Relaxed structures: La4Zn3Ga

In La4Zn3Ga, a fraction x of the La atoms was replaced by Y. Every composition used one cell of 8 atoms with 4 of these sites, and the atoms and the lattice relaxed.

La4Zn3Ga (R-3m), relaxed in PBEsol:
{"group": "R-3m", "cell": {"a": 5.221, "c": 25.604}, "sites": [["Ga", "3b", 0, 0, 0.5], ["La", "6c", 0, 0, 0.1246], ["La", "6c", 0, 0, 0.3746], ["Zn", "3a", 0, 0, 0], ["Zn", "6c", 0, 0, 0.2505]]}

La4Zn3Ga (R-3m), relaxed in HSE06:
{"group": "R-3m", "cell": {"a": 5.34, "c": 26.219}, "sites": [["Ga", "3b", 0, 0, 0.5], ["La", "6c", 0, 0, 0.1251], ["La", "6c", 0, 0, 0.3751], ["Zn", "3a", 0, 0, 0], ["Zn", "6c", 0, 0, 0.2517]]}

La3YZn3Ga (R3m), relaxed in PBEsol:
{"group": "R3m", "cell": {"a": 5.153, "c": 25.405}, "sites": [["Ga", "3a", 0, 0, 0.498], ["La", "3a", 0, 0, 0.3742], ["La", "3a", 0, 0, 0.6258], ["La", "3a", 0, 0, 0.8752], ["Y", "3a", 0, 0, 0.1245], ["Zn", "3a", 0, 0, 0.0034], ["Zn", "3a", 0, 0, 0.2474], ["Zn", "3a", 0, 0, 0.7515]]}

La2Y2Zn3Ga (R3m), relaxed in PBEsol:
{"group": "R3m", "cell": {"a": 5.111, "c": 25.109}, "sites": [["Ga", "3a", 0, 0, 0.4997], ["La", "3a", 0, 0, 0.1251], ["La", "3a", 0, 0, 0.6249], ["Y", "3a", 0, 0, 0.375], ["Y", "3a", 0, 0, 0.875], ["Zn", "3a", 0, 0, 0.0004], ["Zn", "3a", 0, 0, 0.2512], ["Zn", "3a", 0, 0, 0.7486]]}

La2Y2Zn3Ga (R3m), relaxed in HSE06:
{"group": "R3m", "cell": {"a": 5.217, "c": 25.647}, "sites": [["Ga", "3a", 0, 0, 0.5002], ["La", "3a", 0, 0, 0.3755], ["La", "3a", 0, 0, 0.8746], ["Y", "3a", 0, 0, 0.1255], ["Y", "3a", 0, 0, 0.6244], ["Zn", "3a", 0, 0, 0.2528], ["Zn", "3a", 0, 0, 0.7477], ["Zn", "3a", 0, 0, 0.9994]]}

LaY3Zn3Ga (R3m), relaxed in PBEsol:
{"group": "R3m", "cell": {"a": 5.034, "c": 24.861}, "sites": [["Ga", "3a", 0, 0, 0.5018], ["La", "3a", 0, 0, 0.3744], ["Y", "3a", 0, 0, 0.1259], ["Y", "3a", 0, 0, 0.6244], ["Y", "3a", 0, 0, 0.8754], ["Zn", "3a", 0, 0, 0.2497], ["Zn", "3a", 0, 0, 0.7515], ["Zn", "3a", 0, 0, 0.9968]]}

Y4Zn3Ga (R-3m), relaxed in r2SCAN:
{"group": "R-3m", "cell": {"a": 5.041, "c": 24.751}, "sites": [["Ga", "3b", 0, 0, 0.5], ["Y", "6c", 0, 0, 0.1249], ["Y", "6c", 0, 0, 0.375], ["Zn", "3a", 0, 0, 0], ["Zn", "6c", 0, 0, 0.2524]]}
